Relaxed structures: TiMoSe2Te2

In TiMoSe2Te2, one Se atom in 12 (site 4 of 4) was replaced by P or S. All runs used one cell of 36 atoms, in which the atoms and the lattice relaxed.

TiMoSe2Te2 (P3m1), relaxed in rev-vdW-DF2 (Quantum ESPRESSO):
{"group": "P3m1", "cell": {"a": 3.509, "c": 26.716}, "sites": [["Mo", "1c", "2/3", "1/3", 0.3665], ["Mo", "1c", "2/3", "1/3", 0.8859], ["Se", "1b", "1/3", "2/3", 0.9449], ["Se", "1c", "2/3", "1/3", 0.0592], ["Se", "1c", "2/3", "1/3", 0.1791], ["Se", "1c", "2/3", "1/3", 0.6939], ["Te", "1b", "1/3", "2/3", 0.298], ["Te", "1b", "1/3", "2/3", 0.4352], ["Te", "1b", "1/3", "2/3", 0.8166], ["Te", "1c", "2/3", "1/3", 0.5648], ["Ti", "1b", "1/3", "2/3", 0.119], ["Ti", "1b", "1/3", "2/3", 0.637]]}

P substituting for Se (site 4 of 4) in TiMoSe2Te2 (P3m1), 1 in 12, relaxed in r2SCAN+rVV10 (VASP):
{"group": "P31m", "cell": {"a": 6.101, "c": 26.753}, "sites": [["Mo", "3c", 0, 0.3317, 0.8879], ["Mo", "3c", 0, 0.3333, 0.3668], ["P", "1a", 0, 0, 0.937], ["Se", "2b", "1/3", "2/3", 0.9457], ["Se", "3c", 0, 0.3328, 0.0571], ["Se", "3c", 0, 0.3329, 0.176], ["Se", "3c", 0, 0.3333, 0.6946], ["Te", "1a", 0, 0, 0.2993], ["Te", "1a", 0, 0, 0.4344], ["Te", "1a", 0, 0, 0.8189], ["Te", "2b", "1/3", "2/3", 0.2993], ["Te", "2b", "1/3", "2/3", 0.4344], ["Te", "2b", "1/3", "2/3", 0.8192], ["Te", "3c", 0, 0.3334, 0.5672], ["Ti", "1a", 0, 0, 0.1162], ["Ti", "1a", 0, 0, 0.6382], ["Ti", "2b", "1/3", "2/3", 0.1166], ["Ti", "2b", "1/3", "2/3", 0.6383]]}

P substituting for Se (site 4 of 4) in TiMoSe2Te2 (P3m1), 1 in 12, relaxed in rev-vdW-DF2 (Quantum ESPRESSO):
{"group": "P31m", "cell": {"a": 6.084, "c": 26.579}, "sites": [["Mo", "3c", 0, 0.3322, 0.8882], ["Mo", "3c", 0, 0.3333, 0.3668], ["P", "1a", 0, 0, 0.9383], ["Se", "2b", "1/3", "2/3", 0.9468], ["Se", "3c", 0, 0.3327, 0.1771], ["Se", "3c", 0, 0.333, 0.0566], ["Se", "3c", 0, 0.3331, 0.6953], ["Te", "1a", 0, 0, 0.2979], ["Te", "1a", 0, 0, 0.4358], ["Te", "1a", 0, 0, 0.8176], ["Te", "2b", "1/3", "2/3", 0.2979], ["Te", "2b", "1/3", "2/3", 0.4358], ["Te", "2b", "1/3", "2/3", 0.8179], ["Te", "3c", 0, 0.3335, 0.5656], ["Ti", "1a", 0, 0, 0.1162], ["Ti", "1a", 0, 0, 0.638], ["Ti", "2b", "1/3", "2/3", 0.1171], ["Ti", "2b", "1/3", "2/3", 0.6381]]}

S substituting for Se (site 4 of 4) in TiMoSe2Te2 (P3m1), 1 in 12, relaxed in r2SCAN+rVV10 (VASP):
{"group": "P31m", "cell": {"a": 6.083, "c": 26.844}, "sites": [["Mo", "3c", 0, 0.3254, 0.8867], ["Mo", "3c", 0, 0.3334, 0.3666], ["S", "1a", 0, 0, 0.9395], ["Se", "2b", "1/3", "2/3", 0.9448], ["Se", "3c", 0, 0.3329, 0.0585], ["Se", "3c", 0, 0.3334, 0.1771], ["Se", "3c", 0, 0.3335, 0.694], ["Te", "1a", 0, 0, 0.2993], ["Te", "1a", 0, 0, 0.4341], ["Te", "1a", 0, 0, 0.8167], ["Te", "2b", "1/3", "2/3", 0.2993], ["Te", "2b", "1/3", "2/3", 0.4341], ["Te", "2b", "1/3", "2/3", 0.8193], ["Te", "3c", 0, 0.3333, 0.5668], ["Ti", "1a", 0, 0, 0.1176], ["Ti", "1a", 0, 0, 0.6377], ["Ti", "2b", "1/3", "2/3", 0.1178], ["Ti", "2b", "1/3", "2/3", 0.6376]]}

S substituting for Se (site 4 of 4) in TiMoSe2Te2 (P3m1), 1 in 12, relaxed in rev-vdW-DF2 (Quantum ESPRESSO):
{"group": "P31m", "cell": {"a": 6.066, "c": 26.698}, "sites": [["Mo", "3c", 0, 0.3255, 0.887], ["Mo", "3c", 0, 0.3333, 0.3665], ["S", "1a", 0, 0, 0.9403], ["Se", "2b", "1/3", "2/3", 0.9458], ["Se", "3c", 0, 0.3331, 0.0582], ["Se", "3c", 0, 0.3332, 0.1784], ["Se", "3c", 0, 0.3335, 0.6947], ["Te", "1a", 0, 0, 0.2978], ["Te", "1a", 0, 0, 0.4354], ["Te", "1a", 0, 0, 0.8154], ["Te", "2b", "1/3", "2/3", 0.2978], ["Te", "2b", "1/3", "2/3", 0.4354], ["Te", "2b", "1/3", "2/3", 0.8181], ["Te", "3c", 0, 0.3333, 0.5653], ["Ti", "1a", 0, 0, 0.1178], ["Ti", "1a", 0, 0, 0.6376], ["Ti", "2b", "1/3", "2/3", 0.1183], ["Ti", "2b", "1/3", "2/3", 0.6376]]}
